Relaxed structures: BaAg2HfSe4

Films of BaAg2HfSe4 were cut with (001), (010) or (100) faces. Each has the bulk's composition, and bare surfaces. Indices refer to the conventional cell of the ordered crystal (I222). The in-plane lattice was held at the bulk's, and all atoms relaxed.

The (001) surface of BaAg2HfSe4 (I222), 12.8 Å film, relaxed in r2SCAN (VASP):
24
Lattice="6.8808 0 0 0 7.6827 0 0 0 24.4996" pbc="T T F"
Se 1.957 1.551 6.475
Se 4.924 6.131 6.475
Ag 0 0 6.628
Hf 3.44 0 7.815
Ba 0 3.841 8.062
Se 4.79 1.509 9.34
Se 2.091 6.174 9.34
Ag 0 0 9.464
Se 1.373 2.324 10.791
Ag 3.44 3.841 10.804
Se 5.508 5.359 10.791
Ba 3.44 0 12.25
Hf 0 3.841 12.25
Se 5.508 2.324 13.709
Ag 3.44 3.841 13.695
Se 1.373 5.359 13.709
Ag 0 0 15.036
Se 2.091 1.509 15.159
Se 4.79 6.174 15.159
Ba 0 3.841 16.438
Hf 3.44 0 16.685
Ag 0 0 17.871
Se 4.924 1.551 18.025
Se 1.957 6.131 18.025

The (001) surface of BaAg2HfSe4 (I222), 12.8 Å film, relaxed in PBEsol (VASP):
24
Lattice="6.6992 0 0 0 7.5715 0 0 0 24.4996" pbc="T T F"
Se 1.908 1.555 6.512
Se 4.791 6.017 6.512
Ag 0 0 6.752
Hf 3.35 0 7.882
Ba 0 3.786 8.107
Se 4.66 1.528 9.415
Se 2.039 6.044 9.415
Ag 0 0 9.528
Se 1.332 2.249 10.777
Ag 3.35 3.786 10.843
Se 5.367 5.323 10.777
Ba 3.35 0 12.25
Hf 0 3.786 12.25
Se 5.367 2.249 13.722
Ag 3.35 3.786 13.657
Se 1.332 5.323 13.722
Ag 0 0 14.971
Se 2.039 1.528 15.085
Se 4.66 6.044 15.085
Ba 0 3.786 16.393
Hf 3.35 0 16.617
Ag 0 0 17.748
Se 4.791 1.555 17.988
Se 1.908 6.017 17.988

The (001) surface of BaAg2HfSe4 (I222), 12.8 Å film, relaxed in HSE06 (VASP):
24
Lattice="6.8942 0 0 0 7.7467 0 0 0 24.4996" pbc="T T F"
Ag 0 0 6.493
Se 1.956 1.563 6.491
Se 4.938 6.184 6.491
Hf 3.447 0 7.81
Ba 0 3.873 8.094
Se 4.8 1.501 9.333
Se 2.094 6.245 9.333
Ag 0 0 9.408
Ag 3.447 3.873 10.748
Se 1.378 2.361 10.796
Se 5.516 5.385 10.796
Ba 3.447 0 12.25
Hf 0 3.873 12.25
Se 5.516 2.361 13.704
Se 1.378 5.385 13.704
Ag 3.447 3.873 13.752
Ag 0 0 15.091
Se 2.094 1.501 15.167
Se 4.8 6.245 15.167
Ba 0 3.873 16.405
Hf 3.447 0 16.69
Ag 0 0 18.007
Se 4.938 1.563 18.008
Se 1.956 6.184 18.008

The (010) surface of BaAg2HfSe4 (I222), 11.4 Å film, relaxed in r2SCAN (VASP):
24
Lattice="8.6004 0 0 0 6.8808 0 0 0 23.6462" pbc="T T F"
Se 6.854 1.15 6.352
Se 1.746 5.731 6.352
Hf 0 0 7.734
Ag 7.251 3.052 7.979
Ag 1.35 3.829 7.979
Ba 4.3 0 8.112
Se 1.364 1.566 9.225
Se 7.237 5.315 9.225
Se 5.801 2.043 10.362
Se 2.8 4.838 10.362
Ag 2.854 0 11.823
Ag 5.746 0 11.823
Ba 0 3.44 11.823
Hf 4.3 3.44 11.823
Se 2.8 2.043 13.284
Se 5.801 4.838 13.284
Se 7.237 1.566 14.421
Se 1.364 5.315 14.421
Ba 4.3 0 15.534
Ag 1.35 3.052 15.667
Ag 7.251 3.829 15.667
Hf 0 0 15.912
Se 1.746 1.15 17.294
Se 6.854 5.731 17.294

The (010) surface of BaAg2HfSe4 (I222), 11.4 Å film, relaxed in PBEsol (VASP):
24
Lattice="8.4865 0 0 0 6.6992 0 0 0 23.6462" pbc="T T F"
Se 6.727 1.112 6.366
Se 1.76 5.587 6.366
Hf 0 0 7.755
Ag 7.19 2.884 8.082
Ag 1.297 3.815 8.082
Ba 4.243 0 8.159
Se 1.35 1.543 9.271
Se 7.137 5.156 9.271
Se 5.756 1.99 10.347
Se 2.731 4.709 10.347
Ag 2.834 0 11.823
Ag 5.652 0 11.823
Ba 0 3.35 11.823
Hf 4.243 3.35 11.823
Se 2.731 1.99 13.299
Se 5.756 4.709 13.299
Se 7.137 1.543 14.375
Se 1.35 5.156 14.375
Ba 4.243 0 15.487
Ag 1.297 2.884 15.564
Ag 7.19 3.815 15.564
Hf 0 0 15.891
Se 1.76 1.112 17.28
Se 6.727 5.587 17.28

The (010) surface of BaAg2HfSe4 (I222), 11.4 Å film, relaxed in HSE06 (VASP):
24
Lattice="8.5816 0 0 0 6.8942 0 0 0 23.6462" pbc="T T F"
Se 6.814 1.12 6.326
Se 1.768 5.775 6.326
Hf 0 0 7.699
Ag 7.207 3.043 7.933
Ag 1.375 3.851 7.933
Ba 4.291 0 8.108
Se 1.338 1.587 9.183
Se 7.243 5.307 9.183
Se 5.787 2.048 10.368
Se 2.795 4.847 10.368
Ag 2.794 0 11.823
Ag 5.787 0 11.823
Ba 0 3.447 11.823
Hf 4.291 3.447 11.823
Se 2.795 2.048 13.278
Se 5.787 4.847 13.278
Se 7.243 1.587 14.463
Se 1.338 5.307 14.463
Ba 4.291 0 15.538
Ag 1.375 3.043 15.713
Ag 7.207 3.851 15.713
Hf 0 0 15.947
Se 1.768 1.12 17.32
Se 6.814 5.775 17.32

The (100) surface of BaAg2HfSe4 (I222), 10.0 Å film, relaxed in r2SCAN (VASP):
24
Lattice="7.6827 0 0 0 8.6004 0 0 0 22.3631" pbc="T T F"
Se 1.136 2.545 6.013
Se 6.547 6.056 6.013
Hf 0 4.3 7.374
Ba 0 0 7.68
Ag 3.044 3.149 7.718
Ag 4.638 5.451 7.718
Se 5.828 3.024 8.671
Se 1.855 5.576 8.671
Se 2.24 1.461 9.866
Se 5.443 7.14 9.866
Hf 3.841 0 11.182
Ag 0 1.599 11.182
Ba 3.841 4.3 11.182
Ag 0 7.001 11.182
Se 5.443 1.461 12.497
Se 2.24 7.14 12.497
Se 1.855 3.024 13.692
Se 5.828 5.576 13.692
Ag 4.638 3.149 14.645
Ag 3.044 5.451 14.645
Ba 0 0 14.684
Hf 0 4.3 14.989
Se 6.547 2.545 16.35
Se 1.136 6.056 16.35

The (100) surface of BaAg2HfSe4 (I222), 10.0 Å film, relaxed in PBEsol (VASP):
24
Lattice="7.5715 0 0 0 8.4865 0 0 0 22.3631" pbc="T T F"
Se 1.114 2.5 6.076
Se 6.457 5.986 6.076
Hf 0 4.243 7.459
Ba 0 0 7.753
Ag 2.948 3.143 7.798
Ag 4.624 5.344 7.798
Se 5.697 2.949 8.717
Se 1.875 5.537 8.717
Se 2.192 1.465 9.868
Se 5.38 7.021 9.868
Hf 3.786 0 11.182
Ag 0 1.525 11.182
Ba 3.786 4.243 11.182
Ag 0 6.962 11.182
Se 5.38 1.465 12.495
Se 2.192 7.021 12.495
Se 1.875 2.949 13.646
Se 5.697 5.537 13.646
Ba 0 0 14.61
Ag 4.624 3.143 14.565
Ag 2.948 5.344 14.565
Hf 0 4.243 14.904
Se 6.457 2.5 16.287
Se 1.114 5.986 16.287
